Relaxed structures: MnPt7

One point defect at a time was put into MnPt7: Mn vacancy; Pt vacancy (site 1 of 3); O interstitial. The perfect cell has 32 atoms. Its lattice was held, and the atoms relaxed.

MnPt7 (I4/mmm), spin-polarized, relaxed in r2SCAN:
{"group": "I4/mmm", "cell": {"a": 5.553, "c": 7.871}, "sites": [["Mn", "2a", 0, 0, 0], ["Pt", "2b", 0, 0, 0.5], ["Pt", "4c", 0, 0.5, 0], ["Pt", "8f", 0.25, 0.25, 0.25]]}

A neutral Mn vacancy in MnPt7 (I4/mmm), 32-atom cell, spin-polarized, relaxed in r2SCAN:
{"group": "I4/mmm", "cell": {"a": 7.853, "c": 15.742}, "sites": [["Mn", "2b", 0, 0, 0.5], ["Mn", "4d", 0, 0.5, 0.25], ["Pt", "4c", 0, 0.5, 0], ["Pt", "4e", 0, 0, 0.2495], ["Pt", "8f", 0.25, 0.25, 0.25], ["Pt", "8h", 0.2475, 0.2475, 0], ["Pt", "16n", 0, 0.2475, 0.1237], ["Pt", "16n", 0, 0.2506, 0.3754]]}

A neutral Mn vacancy in MnPt7 (I4/mmm), 32-atom cell, spin-polarized, relaxed in PBEsol:
{"group": "I4/mmm", "cell": {"a": 7.801, "c": 15.6}, "sites": [["Mn", "2b", 0, 0, 0.5], ["Mn", "4d", 0, 0.5, 0.25], ["Pt", "4c", 0, 0.5, 0], ["Pt", "4e", 0, 0, 0.2493], ["Pt", "8f", 0.25, 0.25, 0.25], ["Pt", "8h", 0.2483, 0.2483, 0], ["Pt", "16n", 0, 0.248, 0.1239], ["Pt", "16n", 0, 0.2505, 0.3753]]}

A neutral Pt vacancy (site 1 of 3) in MnPt7 (I4/mmm), 32-atom cell, spin-polarized, relaxed in r2SCAN:
{"group": "I4/mmm", "cell": {"a": 7.853, "c": 15.742}, "sites": [["Mn", "4c", 0, 0.5, 0], ["Mn", "4e", 0, 0, 0.2506], ["Pt", "2b", 0, 0, 0.5], ["Pt", "4d", 0, 0.5, 0.25], ["Pt", "8f", 0.25, 0.25, 0.25], ["Pt", "8h", 0.2441, 0.2441, 0], ["Pt", "16n", 0, 0.244, 0.1226], ["Pt", "16n", 0, 0.2529, 0.3763]]}

A neutral Pt vacancy (site 1 of 3) in MnPt7 (I4/mmm), 32-atom cell, spin-polarized, relaxed in PBEsol:
{"group": "I4/mmm", "cell": {"a": 7.801, "c": 15.6}, "sites": [["Mn", "4c", 0, 0.5, 0], ["Mn", "4e", 0, 0, 0.2501], ["Pt", "2b", 0, 0, 0.5], ["Pt", "4d", 0, 0.5, 0.25], ["Pt", "8f", 0.25, 0.25, 0.25], ["Pt", "8h", 0.2443, 0.2443, 0], ["Pt", "16n", 0, 0.2442, 0.1227], ["Pt", "16n", 0, 0.2527, 0.3763]]}

A neutral O interstitial in MnPt7 (I4/mmm), 32-atom cell, spin-polarized, relaxed in r2SCAN:
33
Lattice="0 -7.8533 0 0 0 -7.8533 7.8708 3.9267 3.9267" pbc="T T T"
Pt 0.01 -3.971 -7.809
Pt 1.85 -0.218 -5.995
Pt 0.041 -5.928 -5.852
Pt 3.962 -2.004 -5.869
Pt 2.01 -3.97 -5.849
O 3 0.955 -4.881
Pt 3.955 -3.955 -3.899
Mn 0.004 -3.924 -3.883
Pt 1.989 -2.009 -3.896
Pt 5.942 -2.017 -3.882
Pt 0.056 -0.013 -3.914
Pt 5.926 1.948 -3.913
Mn 4.083 -0.167 -3.759
Pt 1.85 -5.785 -3.709
Pt 7.857 1.87 -1.962
Pt 5.94 -3.956 -1.945
Pt 1.978 -3.918 -1.876
Pt 0.02 -1.981 -1.946
Pt 3.971 -2.013 -1.914
Pt 1.989 -0.031 -1.918
Pt 5.942 -0.044 -1.909
Pt 3.962 1.943 -1.923
Pt 2.01 -5.931 0.043
Mn 3.977 -3.922 -0.005
Pt 1.978 -2.05 -0.009
Pt 5.94 -1.982 0.03
Mn 0.004 -0.043 -0.002
Pt 3.955 -0.028 0.029
Pt 5.992 1.961 -0.031
Pt 4.162 -5.769 1.842
Pt 5.992 -3.895 1.966
Pt 5.926 -0.014 1.979
Pt 7.857 -1.964 2.056

A neutral O interstitial in MnPt7 (I4/mmm), 32-atom cell, spin-polarized, relaxed in PBEsol:
33
Lattice="0 -7.8015 0 0 0 -7.8015 7.8002 3.9007 3.9007" pbc="T T T"
Pt 0.011 -3.941 -7.761
Pt 1.829 -0.196 -5.965
Pt 0.037 -5.886 -5.817
Pt 1.989 -3.942 -5.813
Pt 3.925 -1.986 -5.828
O 3.013 0.912 -4.813
Mn 0.003 -3.899 -3.853
Pt 3.919 -3.93 -3.874
Pt 1.973 -1.989 -3.874
Pt 5.884 -2 -3.857
Pt 0.054 -0.012 -3.889
Pt 5.867 1.93 -3.889
Pt 1.829 -5.738 -3.705
Mn 4.045 -0.173 -3.728
Pt 1.966 -3.893 -1.866
Pt 5.887 -3.932 -1.932
Pt 0.021 -1.969 -1.932
Pt 3.937 -1.997 -1.903
Pt 1.973 -0.027 -1.912
Pt 5.884 -0.043 -1.901
Pt 3.925 1.928 -1.914
Pt 7.789 1.857 -1.945
Pt 1.989 -5.889 0.041
Mn 3.944 -3.899 -0.002
Pt 1.966 -2.035 -0.008
Pt 5.887 -1.969 0.031
Mn 0.003 -0.048 -0.002
Pt 3.919 -0.026 0.029
Pt 5.939 1.942 -0.028
Pt 4.105 -5.722 1.822
Pt 5.939 -3.873 1.959
Pt 7.789 -1.956 2.044
Pt 5.867 -0.012 1.97
